Relaxed structures: C10H18Br2N4S2Sn

In C10H18Br2N4S2Sn, every S atom was replaced by O, Se or Te. Each began in the structure of C10H18Br2N4S2Sn, and the atoms and the lattice relaxed within its symmetry.

C10H18Br2N4Se2Sn (P-1), relaxed in rVV10:
{"group": "P-1", "cell": {"a": 6.966, "b": 7.375, "c": 8.727, "alpha": 82.07, "beta": 79.76, "gamma": 75.72}, "sites": [["Br", "2i", 0.2602, 0.6599, 0.1036], ["C", "2i", 0.2191, 0.1606, 0.0328], ["C", "2i", 0.2292, 0.7457, 0.6338], ["C", "2i", 0.2479, 0.4885, 0.5137], ["C", "2i", 0.2814, 0.1358, 0.1937], ["C", "2i", 0.3113, 0.4291, 0.6554], ["H", "2i", 0.138, 0.7709, 0.4127], ["H", "2i", 0.1484, 0.3068, 0.9971], ["H", "2i", 0.1584, 0.195, 0.283], ["H", "2i", 0.2373, 0.4119, 0.4196], ["H", "2i", 0.3288, 0.591, 0.8384], ["H", "2i", 0.338, 0.9872, 0.2333], ["H", "2i", 0.3461, 0.1085, 0.9437], ["H", "2i", 0.3679, 0.2895, 0.7093], ["H", "2i", 0.4037, 0.2078, 0.189], ["N", "2i", 0.1981, 0.6836, 0.503], ["N", "2i", 0.2989, 0.5889, 0.7271], ["Se", "2i", 0.1924, 0.9988, 0.6709], ["Sn", "1a", 0, 0, 0]]}
